Computed properties of Ti6InBi (P-6m2)

This crystal was built from Ti3In (P63/mmc) by replacing 50% of the In by Bi in an ordered pattern.

Our DFT code relaxed the cell in r2SCAN, with our DFT code's soft PAW datasets, plane waves to 500 eV, Gaussian smearing of 0.1 eV. A copy was also relaxed with the hybrid HSE06 (our DFT code), PBEsol (our DFT code) and the machine-learned potential PET-MAD-S 1.6.

Computing times, on virtual CPUs of a shared Intel Xeon server
Method | k-points | One run
r2SCAN (our DFT code) | 8×8×9 | 90 s on 1 CPU
PBEsol (our DFT code) | 8×8×9 | 63 s on 1 CPU
SCAN (VASP) | 8×8×9 | not given
MS-PBEl (VASP) | 8×8×9 | not given
HSE03 (our DFT code) | 7×7×7 | 85 s on 8 CPUs
HSE06 (our DFT code) | 7×7×7 | 86 s on 8 CPUs
PET-MAD-S 1.6 | n/a | under 1 s on 1 CPU
One run is the wall time to compute the 8-atom cell from scratch, at fixed geometry with those k-points, plus any analysis of its bands, orbitals and charges, which differs between methods.

HSE06 tends to make a metal's bands too wide and its moments too large, so a GGA is often nearer to measurement. The density of states is a broadened average over interpolated bands, and can be 20% or more from the value at the Fermi level itself.

{"space_group": "P-6m2 (No. 187)", "abc_angstrom": [5.93, 5.93, 4.795], "angles": [90, 90, 120], "sites": [["Ti", "3k", 0.3259, 0.163, 0.5], ["Ti", "3j", 0.1623, 0.3245, 0], ["Bi", "1d", 0.3333, 0.6667, 0.5], ["In", "1e", 0.6667, 0.3333, 0]]}

Method | Formation energy (eV/atom) | Volume per atom (Å³) | Density of states within 0.4 eV of E_F (states/eV per atom)
r2SCAN | −0.168 | 18.25 | 1.19
HSE06 | −0.136 | 18.04 | 0.83
PBEsol | −0.173 | 17.75 | 1.29
PET-MAD-S 1.6 | −0.193 | 18.33 | n/a

It has no band gap in r2SCAN, and the states at the Fermi level are mainly Ti d. It has none in HSE03 or HSE06 either.

At 0 K, r2SCAN finds no imaginary vibration at the zone centre, though PBEsol finds it unstable against strain.